Orthorhombic RuFeZn4 from first principles

This crystal was built from RuFeIr4 (Pmmm) by replacing Ir by Zn.

VASP relaxed the cell in PBEsol, with PBE PAW potentials (Fe, Zn, Ru_pv), a 500 eV cutoff, Gaussian smearing of 0.1 eV. That geometry also served for r2SCAN (VASP). A copy was also relaxed with the machine-learned potential SevenNet-0.

Computing times, on virtual CPUs of a shared Intel Xeon server
Method | k-points | One run
PBEsol (VASP) | 13×9×4 | not given
r2SCAN (VASP) | 13×9×4 | not given
r2SCAN-L (VASP) | 13×9×4 | not given
SevenNet-0 | n/a | under 1 s on 1 CPU
PBEsol+DMFT (w2dynamics) | 14×10×4 | 8.5 min on 8 CPUs
One run is the wall time to compute the 6-atom cell from scratch, at fixed geometry with those k-points, plus any analysis of its bands, orbitals and charges, which differs between methods. DMFT's k-points and times are for primitive cells, which can have fewer atoms, and one run covers its bands and all the iterations of its loop.

The anisotropy is the energy with the spins across an axis, as a mean over such directions, less that with them along it. Here that axis is the orthorhombic axis of 8.06 Å. It is the spin-orbit part alone, with no dipolar or shape energy, for a perfectly ordered crystal at 0 K, from the magnetic force theorem on a finer k-mesh than the one listed (in the first method, 25×17×8). In tests on 17 metals, PBEsol gave the measured sign for 16, but came within a factor of two for only 10. Bulk RuFeZn4 was computed with parallel spins. At its relaxed geometry under PBEsol, one antiparallel start ends about 255 meV per magnetic atom higher, and no other order was tried.

Method | Formation energy (eV/atom) | Spin moment per atom (μB) | Volume per atom (Å³) | Magnetocrystalline anisotropy (positive for an easy axis), in meV/atom
PBEsol | 0.067 | 0.33 | 12.99 | −0.124
SevenNet-0 | 0.016 | n/a | 14.02 | n/a
r2SCAN | n/a | 0.37 | n/a | n/a

It has no band gap in PBEsol, and the states at the Fermi level are mainly Fe d and Ru d. Dynamical mean-field theory (PBEsol+DMFT in w2dynamics; U = 6.6 eV and J = 0.82 eV on Fe d; U = 4.7 eV and J = 0.62 eV on Ru d) describes the paramagnet at 600 K. Such results depend on U and J. The paramagnet is a metal whose quasiparticles are damped, so its mass enhancement is rough. It has a mass enhancement of 3.4 and unscreened d moments of up to 1.8 μB.

At 0 K, SevenNet-0 finds it unstable, with imaginary vibration in a supercell of 48 atoms (down to 116i cm⁻¹). In PBEsol it is unstable against its elements.

The crystal is orthorhombic (Pmmm). Its primitive cell in POSCAR format:
RuFeZn4
1.0
2.6016 0 0
0 3.7166 0
0 0 8.0575
Fe Ru Zn
1 1 4
Direct
0 0 0
0.5 0.5 0.5
0 0 0.3288
0 0 0.6712
0.5 0.5 0.1598
0.5 0.5 0.8402